Relaxed structures: La2Ni3Zn5

One point defect at a time was put into La2Ni3Zn5: Ni vacancy (4-fold site); Ni vacancy (5-fold site); Ni interstitial. The perfect cell has 30 atoms. Its lattice was held, and the atoms relaxed.

La2Ni3Zn5 (P-4m2), relaxed in r2SCAN:
{"group": "P-4m2", "cell": {"a": 4.008, "c": 10.96}, "sites": [["La", "2g", 0, 0.5, 0.7754], ["Ni", "1a", 0, 0, 0], ["Ni", "2g", 0, 0.5, 0.1281], ["Zn", "1b", 0.5, 0.5, 0], ["Zn", "1c", 0.5, 0.5, 0.5], ["Zn", "1d", 0, 0, 0.5], ["Zn", "2g", 0, 0.5, 0.3534]]}

La2Ni3Zn5 (P-4m2), relaxed in PBEsol:
{"group": "P-4m2", "cell": {"a": 3.942, "c": 10.999}, "sites": [["La", "2g", 0, 0.5, 0.7766], ["Ni", "1a", 0, 0, 0], ["Ni", "2g", 0, 0.5, 0.1311], ["Zn", "1b", 0.5, 0.5, 0], ["Zn", "1c", 0.5, 0.5, 0.5], ["Zn", "1d", 0, 0, 0.5], ["Zn", "2g", 0, 0.5, 0.3529]]}

La2Ni3Zn5 (P-4m2), relaxed in r2SCAN+rVV10:
{"group": "P-4m2", "cell": {"a": 3.982, "c": 10.938}, "sites": [["La", "2g", 0, 0.5, 0.7749], ["Ni", "1a", 0, 0, 0], ["Ni", "2g", 0, 0.5, 0.1288], ["Zn", "1b", 0.5, 0.5, 0], ["Zn", "1c", 0.5, 0.5, 0.5], ["Zn", "1d", 0, 0, 0.5], ["Zn", "2g", 0, 0.5, 0.3537]]}

A neutral Ni vacancy (4-fold site) in La2Ni3Zn5 (P-4m2), 30-atom cell, relaxed in r2SCAN:
{"group": "C222", "cell": {"a": 5.668, "b": 17.005, "c": 10.96}, "sites": [["La", "4k", 0.25, 0.25, 0.7691], ["La", "8l", 0.2467, 0.0838, 0.2203], ["Ni", "4g", 0, 0.332, 0], ["Ni", "4k", 0.25, 0.25, 0.1345], ["Ni", "8l", 0.2448, 0.412, 0.8724], ["Zn", "2b", 0, 0.5, 0], ["Zn", "2c", 0, 0.5, 0.5], ["Zn", "2d", 0, 0, 0.5], ["Zn", "4g", 0, 0.1742, 0], ["Zn", "4h", 0, 0.1642, 0.5], ["Zn", "4h", 0, 0.3364, 0.5], ["Zn", "4k", 0.25, 0.25, 0.3581], ["Zn", "8l", 0.2499, 0.4188, 0.6486]]}

A neutral Ni vacancy (4-fold site) in La2Ni3Zn5 (P-4m2), 30-atom cell, relaxed in PBEsol:
{"group": "C222", "cell": {"a": 5.575, "b": 16.726, "c": 10.999}, "sites": [["La", "4k", 0.25, 0.25, 0.7717], ["La", "8l", 0.2481, 0.0839, 0.2195], ["Ni", "4g", 0, 0.3334, 0], ["Ni", "4k", 0.25, 0.25, 0.1359], ["Ni", "8l", 0.2488, 0.4136, 0.8701], ["Zn", "2b", 0, 0.5, 0], ["Zn", "2c", 0, 0.5, 0.5], ["Zn", "2d", 0, 0, 0.5], ["Zn", "4g", 0, 0.1733, 0], ["Zn", "4h", 0, 0.1648, 0.5], ["Zn", "4h", 0, 0.3357, 0.5], ["Zn", "4k", 0.25, 0.25, 0.3565], ["Zn", "8l", 0.2498, 0.0814, 0.6488]]}

A neutral Ni vacancy (4-fold site) in La2Ni3Zn5 (P-4m2), 30-atom cell, relaxed in r2SCAN+rVV10:
{"group": "C222", "cell": {"a": 5.631, "b": 16.894, "c": 10.938}, "sites": [["La", "4k", 0.25, 0.25, 0.769], ["La", "8l", 0.2466, 0.0837, 0.2205], ["Ni", "4g", 0, 0.3322, 0], ["Ni", "4k", 0.25, 0.25, 0.1349], ["Ni", "8l", 0.2464, 0.4126, 0.8723], ["Zn", "2b", 0, 0.5, 0], ["Zn", "2c", 0, 0.5, 0.5], ["Zn", "2d", 0, 0, 0.5], ["Zn", "4g", 0, 0.174, 0], ["Zn", "4h", 0, 0.1642, 0.5], ["Zn", "4h", 0, 0.3362, 0.5], ["Zn", "4k", 0.25, 0.25, 0.3582], ["Zn", "8l", 0.2496, 0.4188, 0.6484]]}

A neutral Ni vacancy (5-fold site) in La2Ni3Zn5 (P-4m2), 30-atom cell, relaxed in r2SCAN:
29
Lattice="4.0082 4.0082 0 -8.0163 4.0082 0 0 0 10.9605" pbc="T T T"
Ni -0.023 0.028 0.033
Ni 0.023 3.98 0.033
Ni -6.027 4.031 1.363
Ni -1.989 3.985 1.363
Ni 2.004 4.008 1.422
La -3.95 1.983 2.342
La -4.066 6.033 2.342
La 0 2.004 2.661
Zn -5.964 3.931 3.832
Zn -2.053 4.085 3.832
Zn 2.004 4.008 3.945
Zn -2.103 2.065 5.461
Zn -4.008 4.008 5.512
Zn -0.052 4.118 5.477
Zn -5.914 5.952 5.461
Zn -2.004 6.012 5.531
Zn -3.957 7.906 5.477
Zn 0 2.004 6.866
Zn -4.018 2.035 7.172
Zn -3.998 5.982 7.172
La -6.043 4.019 8.535
La -1.973 3.997 8.535
La 2.004 4.008 8.472
Ni -3.874 1.983 9.641
Ni -4.142 6.034 9.641
Zn -1.643 1.981 10.929
Zn 1.643 2.027 10.929
Zn -2.004 6.012 10.918
Ni -4.008 4.008 10.951

A neutral Ni vacancy (5-fold site) in La2Ni3Zn5 (P-4m2), 30-atom cell, relaxed in PBEsol:
29
Lattice="3.9424 3.9424 0 -7.8849 3.9424 0 0 0 10.9985" pbc="T T T"
Ni 0.024 3.936 0.022
Ni 3.918 3.949 0.022
Ni -1.953 3.926 1.408
Ni 1.971 3.942 1.446
Ni -5.932 3.958 1.408
La -3.888 1.959 2.344
La -3.996 5.926 2.344
La 0 1.971 2.624
Zn -5.877 3.864 3.849
Zn -2.007 4.021 3.849
Zn 1.971 3.942 3.924
Zn -2.021 2.016 5.479
Zn -3.942 3.942 5.518
Zn -0.028 4.007 5.502
Zn -5.864 5.869 5.479
Zn -3.915 7.82 5.502
Zn -1.971 5.914 5.556
Zn 0 1.971 7.011
Zn -3.934 1.995 7.178
Zn -3.951 5.89 7.178
La 1.971 3.942 8.534
La -5.937 3.936 8.568
La -1.948 3.949 8.568
Ni -3.823 1.963 9.623
Ni -4.062 5.922 9.623
Zn -1.651 1.963 10.958
Zn 1.651 1.98 10.958
Ni -3.942 3.942 10.992
Zn -1.971 5.914 10.958

A neutral Ni vacancy (5-fold site) in La2Ni3Zn5 (P-4m2), 30-atom cell, relaxed in r2SCAN+rVV10:
29
Lattice="3.9819 3.9819 0 -7.9638 3.9819 0 0 0 10.938" pbc="T T T"
Ni -0.024 0.019 0.028
Ni 0.024 3.963 0.028
Ni -5.988 4.004 1.369
Ni -1.975 3.96 1.369
Ni 1.991 3.982 1.424
La -3.925 1.972 2.344
La -4.039 5.992 2.344
La 0 1.991 2.654
Zn -5.928 3.904 3.828
Zn -2.036 4.06 3.828
Zn 1.991 3.982 3.936
Zn -2.08 2.05 5.45
Zn -3.982 3.982 5.495
Zn -0.047 4.084 5.468
Zn -5.884 5.914 5.45
Zn -1.991 5.973 5.52
Zn -3.935 7.862 5.468
Zn 0 1.991 6.873
Zn -3.99 2.025 7.152
Zn -3.973 5.939 7.152
La -6.009 3.993 8.512
La -1.955 3.971 8.512
La 1.991 3.982 8.451
Ni -3.849 1.976 9.612
Ni -4.115 5.988 9.612
Zn -1.634 1.97 10.903
Zn 1.634 2.012 10.903
Ni -3.982 3.982 10.93
Zn -1.991 5.973 10.896

A neutral Ni interstitial in La2Ni3Zn5 (P-4m2), 30-atom cell, relaxed in r2SCAN:
31
Lattice="4.0082 4.0082 0 -8.0163 4.0082 0 0 0 10.9605" pbc="T T T"
Ni -4.008 4.008 0.015
Zn -2.004 6.012 0.026
Ni 2.004 4.008 1.263
Ni -5.967 3.983 1.439
Ni -2.05 4.033 1.439
La 0 2.004 2.038
La -4.065 2.048 2.551
La -3.951 5.969 2.551
Zn 2.004 4.008 3.782
Zn -1.869 3.868 3.909
Zn -6.147 4.148 3.909
Ni 0 2.004 4.534
Zn -4.008 4.008 5.435
Zn -2.004 6.012 5.437
Zn -2.13 1.965 5.585
Zn 0.036 4.135 5.586
Zn -5.886 6.051 5.585
Zn -4.044 7.89 5.586
Zn 0 2.004 7.136
Zn -4.05 2.054 7.099
Zn -3.966 5.962 7.099
La -6.032 4.012 8.487
La -1.984 4.004 8.487
La 2.004 4.008 8.585
Ni -4.099 2.083 9.486
Ni -3.917 5.934 9.486
Ni 0 2.004 9.682
Zn -2.215 2.077 10.936
Ni -0.108 4.197 10.938
Zn -5.801 5.94 10.936
Ni -3.9 7.828 10.938

A neutral Ni interstitial in La2Ni3Zn5 (P-4m2), 30-atom cell, relaxed in PBEsol:
31
Lattice="3.9424 3.9424 0 -7.8849 3.9424 0 0 0 10.9985" pbc="T T T"
Ni -3.942 3.942 0.014
Zn -1.971 5.914 0.029
Ni 1.971 3.942 1.352
Ni -5.876 3.931 1.457
Ni -2.008 3.954 1.457
La 0 1.971 2.053
La -3.992 2.009 2.535
La -3.893 5.876 2.535
Zn 1.971 3.942 3.836
Zn -1.834 3.8 3.901
Zn -6.051 4.084 3.901
Ni 0 1.971 4.529
Zn -3.942 3.942 5.428
Zn -1.971 5.914 5.43
Zn -2.106 1.955 5.622
Zn 0.012 4.077 5.624
Zn -5.779 5.929 5.622
Zn -3.955 7.75 5.624
Zn -4.01 2.047 7.141
Zn 0 1.971 7.141
Zn -3.875 5.838 7.141
La -1.944 3.926 8.549
La -5.941 3.959 8.549
La 1.971 3.942 8.582
Ni -4.025 2.033 9.51
Ni -3.86 5.851 9.51
Ni 0 1.971 9.647
Zn -2.146 2.005 10.967
Ni -0.065 4.07 10.968
Zn -5.739 5.88 10.967
Ni -3.877 7.757 10.968

A neutral Ni interstitial in La2Ni3Zn5 (P-4m2), 30-atom cell, relaxed in r2SCAN+rVV10:
31
Lattice="3.9819 3.9819 0 -7.9638 3.9819 0 0 0 10.938" pbc="T T T"
Ni -3.982 3.982 0.016
Zn -1.991 5.973 0.029
Ni 1.991 3.982 1.278
Ni -5.928 3.961 1.44
Ni -2.036 4.003 1.44
La 0 1.991 2.035
La -4.035 2.031 2.55
La -3.929 5.933 2.55
Zn 1.991 3.982 3.789
Zn -1.858 3.843 3.902
Zn -6.106 4.121 3.902
Ni 0 1.991 4.513
Zn -3.982 3.982 5.422
Zn -1.991 5.973 5.424
Zn -2.118 1.956 5.577
Zn 0.031 4.11 5.578
Zn -5.846 6.007 5.577
Zn -4.013 7.836 5.578
Zn -4.029 2.047 7.086
Zn 0 1.991 7.109
Zn -3.935 5.917 7.086
La -5.995 3.99 8.469
La -1.969 3.974 8.469
La 1.991 3.982 8.553
Ni -4.073 2.067 9.465
Ni -3.891 5.897 9.465
Ni 0 1.991 9.649
Zn -2.194 2.055 10.911
Ni -0.098 4.155 10.914
Zn -5.77 5.909 10.911
Ni -3.884 7.79 10.914
